Relaxed structures: GeSi3O8

In GeSi3O8, one Si atom in 6 (site 2 of 2) was replaced by B or Ag. All runs used one cell of 24 atoms, in which the atoms and the lattice relaxed.

B substituting for Si (site 2 of 2) in GeSi3O8 (Cmmm), 1 in 6, relaxed in PBE (VASP):
24
Lattice="-6.1492 0.044 0 0.0451 -6.213 0 -3.052 -3.0845 5.4304" pbc="T T T"
O -4.868 -6.246 1.226
Si -6.188 -3.054 1.34
O -4.296 -3.058 1.284
O -1.903 -3.047 1.319
Si -2.959 -6.165 1.357
O -1.277 -6.169 1.356
Ge -6.194 -6.139 2.635
O -3.065 -7.328 2.748
O -3.111 -5.03 2.738
O -6.162 -4.199 2.676
O -6.208 -1.901 2.686
Ge -3.142 -3.055 2.789
Si -3.091 -6.183 4.084
O -7.348 -6.143 4.141
O -4.955 -6.132 4.106
Si -6.056 -3.037 4.067
O -4.374 -3.04 4.068
O -7.966 -3.117 4.198
O -6.104 -8.057 5.427
O -3.101 -7.199 5.427
Si -6.138 -6.199 5.427
O -9.139 -4.83 5.427
O -6.142 -4.228 5.427
B -8.41 -3.651 5.427
